Relaxed structures: Sc4GaN5

Films of Sc4GaN5 with (110) faces were cut to different thicknesses. Each has the bulk's composition, and bare surfaces. Indices refer to the conventional cell of the ordered crystal (C2/m). On the cubic axes of the simpler crystal in which Sc and Ga aren't told apart, (110) is of the type {321}. The in-plane lattice was held at the bulk's, and all atoms relaxed.

The (110) surface of Sc4GaN5 (C2/m), 5.9 Å film, relaxed in PBEsol (Quantum ESPRESSO):
20
Lattice="5.3995 0.0005 0 -1.8725 6.781 0 0 0 18.3498" pbc="T T F"
Sc 3.12 3.872 6.648
N 1.049 0.395 6.717
N 3.87 2.173 7.232
Sc 0.259 5.543 7.251
N 1.376 3.702 7.617
Ga 4.85 0.553 7.7
Sc 2.046 1.6 8.063
N 4.014 4.859 8.195
N 1.347 6.541 8.757
Sc -0.542 3.095 8.931
Sc 2.254 4.629 9.419
N 0.366 1.184 9.592
N 3.098 2.866 10.155
Sc -0.334 6.125 10.287
Ga 4.134 0.391 10.65
N 0.336 4.023 10.732
Sc 1.453 2.182 11.099
N 3.242 5.552 11.118
N 2.535 0.549 11.633
Sc 3.991 3.854 11.702

The (110) surface of Sc4GaN5 (C2/m), 8.9 Å film, relaxed in PBEsol (Quantum ESPRESSO):
30
Lattice="5.3995 0.0005 0 -1.8725 6.781 0 0 0 21.3126" pbc="T T F"
N 1.031 0.342 6.708
Sc 3.144 3.928 6.683
N 3.885 2.216 7.202
Sc 0.285 5.548 7.244
N 1.4 3.711 7.625
Ga 4.843 0.574 7.695
Sc 2.068 1.601 8.079
N 4.033 4.887 8.311
N 1.326 6.543 8.749
Sc -0.526 3.074 8.926
N 0.364 1.192 9.521
Sc 2.213 4.59 9.457
N 3.098 2.612 10.13
Sc -0.561 6.032 10.1
Ga 4.038 0.708 10.656
N 0.402 4.098 10.656
Sc 1.366 2.164 11.213
N 3.107 5.585 11.183
N 2.314 0.223 11.792
Sc 3.992 3.607 11.856
Sc 1.331 5.123 12.387
N 4.879 1.654 12.564
N 2.172 3.31 13.001
Sc -1.263 6.595 13.233
Ga 3.234 0.842 13.617
N -0.596 4.485 13.687
Sc 0.52 2.649 14.069
N 2.319 5.981 14.11
N 1.646 1.074 14.605
Sc 3.061 4.269 14.63

The (110) surface of Sc4GaN5 (C2/m), 11.9 Å film, relaxed in PBEsol (Quantum ESPRESSO):
40
Lattice="5.3995 0.0005 0 -1.8725 6.781 0 0 0 24.2755" pbc="T T F"
N 1.022 0.329 6.703
Sc 3.139 3.93 6.685
N 3.879 2.214 7.197
Sc 0.284 5.543 7.242
N 1.396 3.708 7.627
Ga 4.838 0.569 7.701
Sc 2.06 1.599 8.072
N 4.029 4.885 8.318
N 1.312 6.538 8.757
Sc -0.532 3.068 8.921
N 0.345 1.176 9.505
Sc 2.208 4.574 9.47
N 3.09 2.617 10.117
Sc -0.553 6.029 10.083
Ga 4.002 0.757 10.665
N 0.409 4.099 10.662
Sc 1.335 2.144 11.229
N 3.106 5.553 11.225
N 2.281 0.226 11.798
Sc 3.996 3.583 11.86
Sc 1.301 5.086 12.416
N 4.889 1.662 12.477
Sc -1.438 6.524 13.046
N 2.191 3.116 13.05
Ga 3.168 1.13 13.611
N -0.512 4.57 13.614
Sc 0.451 2.639 14.193
N 2.207 6.052 14.159
N 1.425 0.712 14.771
Sc 3.089 4.095 14.806
Sc 0.43 5.601 15.355
N 3.985 2.131 15.519
N 1.268 3.783 15.957
Sc 5.109 0.289 16.204
Ga 2.332 1.319 16.574
N 3.901 4.96 16.648
Sc -0.386 3.125 17.033
N 1.418 6.454 17.079
N 0.748 1.558 17.572
Sc 2.158 4.739 17.591
